Relaxed structures: PtN2

In PtN2, every N atom was replaced by Sb or Bi. Each began in the structure of PtN2, and the atoms and the lattice relaxed within its symmetry.

PtN2 (Pa-3), relaxed in LAK (VASP):
{"group": "Pa-3", "cell": {"a": 4.878}, "sites": [["N", "8c", 0.0839, 0.5839, 0.9161], ["Pt", "4a", 0, 0, 0]]}

PtN2 (Pa-3), relaxed in HISS (our DFT code):
{"group": "Pa-3", "cell": {"a": 4.757}, "sites": [["N", "8c", 0.0857, 0.5857, 0.9143], ["Pt", "4a", 0, 0, 0]]}

PtN2 (Pa-3), relaxed in WC (SIESTA):
{"group": "Pa-3", "cell": {"a": 4.822}, "sites": [["N", "8c", 0.0868, 0.5868, 0.9132], ["Pt", "4a", 0, 0, 0]]}

PtSb2 (Pa-3), relaxed in N12 (VASP):
{"group": "Pa-3", "cell": {"a": 6.43}, "sites": [["Pt", "4a", 0, 0, 0], ["Sb", "8c", 0.1259, 0.6259, 0.8741]]}

PtSb2 (Pa-3), relaxed in HSE06 (our DFT code):
{"group": "Pa-3", "cell": {"a": 6.465}, "sites": [["Pt", "4a", 0, 0, 0], ["Sb", "8c", 0.1246, 0.6246, 0.8754]]}

PtSb2 (Pa-3), relaxed in HISS (our DFT code):
{"group": "Pa-3", "cell": {"a": 6.44}, "sites": [["Pt", "4a", 0, 0, 0], ["Sb", "8c", 0.124, 0.624, 0.876]]}

PtSb2 (Pa-3), relaxed in WC (SIESTA):
{"group": "Pa-3", "cell": {"a": 6.516}, "sites": [["Pt", "4a", 0, 0, 0], ["Sb", "8c", 0.1255, 0.6255, 0.8745]]}

PtBi2 (Pa-3), relaxed in N12 (VASP):
{"group": "Pa-3", "cell": {"a": 6.751}, "sites": [["Bi", "8c", 0.1314, 0.6314, 0.8686], ["Pt", "4a", 0, 0, 0]]}

PtBi2 (Pa-3), relaxed in HSE06 (our DFT code):
{"group": "Pa-3", "cell": {"a": 6.731}, "sites": [["Bi", "8c", 0.1293, 0.6293, 0.8707], ["Pt", "4a", 0, 0, 0]]}

PtBi2 (Pa-3), relaxed in HISS (our DFT code):
{"group": "Pa-3", "cell": {"a": 6.704}, "sites": [["Bi", "8c", 0.1285, 0.6285, 0.8715], ["Pt", "4a", 0, 0, 0]]}

PtBi2 (Pa-3), relaxed in WC (SIESTA):
{"group": "Pa-3", "cell": {"a": 6.778}, "sites": [["Bi", "8c", 0.1299, 0.6299, 0.8701], ["Pt", "4a", 0, 0, 0]]}
